Relaxed structures: HgFeAl4S8

One point defect at a time was put into HgFeAl4S8: Al vacancy; S vacancy (next to 3 Al and 1 Hg); S vacancy (next to 3 Al and 1 Fe). The perfect cell has 28 atoms. Its lattice was held, and the atoms relaxed.

A neutral Al vacancy in HgFeAl4S8 (F-43m), 28-atom cell, spin-polarized, relaxed in PBEsol (VASP):
27
Lattice="-5.0533 0 5.0533 -5.0533 0 -5.0533 0 -10.1066 0" pbc="T T T"
S -3.934 -8.989 -3.934
S -3.868 -3.714 -3.692
S -3.703 -1.357 -1.35
S -6.399 -8.768 -1.336
Al -3.798 -3.832 -1.255
Al -6.305 -6.28 -1.23
S -1.362 -3.714 -1.185
S -1.119 -8.989 -1.119
S -3.911 -6.222 -1.142
S -6.149 -3.951 -1.087
Fe -0.029 -5.004 0.029
Fe -5.078 -0.021 0.025
S -6.148 -6.079 1.094
S -3.966 -3.951 1.095
S -1.114 -1.082 1.114
Al -8.823 -1.29 1.228
S -3.718 -8.768 1.346
Al -1.258 -8.831 1.258
Al -3.823 -6.28 1.251
S -6.401 -1.235 1.348
S -1.35 -6.405 1.35
Hg -7.489 -7.553 2.435
Hg -2.466 -2.648 2.466
S -3.712 -6.393 3.712
Al -3.8 -8.861 3.8
Al -6.281 -1.29 3.77
S -3.897 -1.145 3.897

A neutral S vacancy (next to 3 Al and 1 Hg) in HgFeAl4S8 (F-43m), 28-atom cell, spin-polarized, relaxed in PBEsol (VASP):
27
Lattice="-5.0533 0 5.0533 -5.0533 0 -5.0533 0 -10.1066 0" pbc="T T T"
Hg -3.406 -6.828 -1.648
S -6.379 -8.804 -1.404
Al -3.697 -3.654 -1.356
S -3.68 -1.304 -1.374
Al -6.427 -6.428 -1.225
S -6.039 -4.078 -1.206
Fe -5.05 -10.084 -0.003
Fe -0.036 -5.054 0.036
S -3.847 -4.078 0.986
Al -1.138 -8.874 1.138
S -6.161 -6.34 1.108
S -1.054 -1.156 1.054
S -8.865 -8.904 1.17
Al -6.259 -3.944 1.205
Al -8.768 -1.172 1.223
S -3.649 -8.804 1.326
S -1.35 -6.443 1.35
S -8.699 -3.741 1.301
S -6.339 -1.421 1.285
Al -3.828 -6.428 1.374
Hg -2.461 -2.613 2.461
S -6.354 -3.741 3.645
S -3.742 -6.398 3.742
Al -6.276 -1.172 3.715
S -6.223 -8.904 3.812
Al -3.843 -8.858 3.843
S -3.878 -1.154 3.878

A neutral S vacancy (next to 3 Al and 1 Fe) in HgFeAl4S8 (F-43m), 28-atom cell, spin-polarized, relaxed in PBEsol (VASP):
27
Lattice="-5.0533 0 5.0533 -5.0533 0 -5.0533 0 -10.1066 0" pbc="T T T"
S -6.117 -1.124 -3.982
S -3.944 -8.827 -3.944
Al -3.746 -0.979 -3.746
Hg -2.452 -7.513 -2.452
Hg -7.406 -2.331 -2.353
S -6.407 -8.801 -1.354
S -1.431 -3.739 -1.431
S -3.755 -1.385 -1.388
Al -6.339 -6.386 -1.286
Al -1.325 -1.287 -1.325
S -1.115 -9.025 -1.115
S -3.954 -6.126 -1.113
S -6.128 -3.957 -1.075
S -9.036 -1.124 -1.064
Al -3.762 -3.752 -1.008
Fe -0.329 -5.354 -0.329
Fe -5.09 -0.071 -0.037
S -6.166 -6.126 1.1
S -3.759 -8.838 1.294
Al -1.327 -8.831 1.282
Al -3.782 -6.41 1.272
S -1.384 -6.427 1.34
S -3.772 -3.921 1.281
Al -6.062 -3.752 1.291
S -6.441 -1.385 1.299
Al -3.771 -8.831 3.726
S -3.714 -6.427 3.67
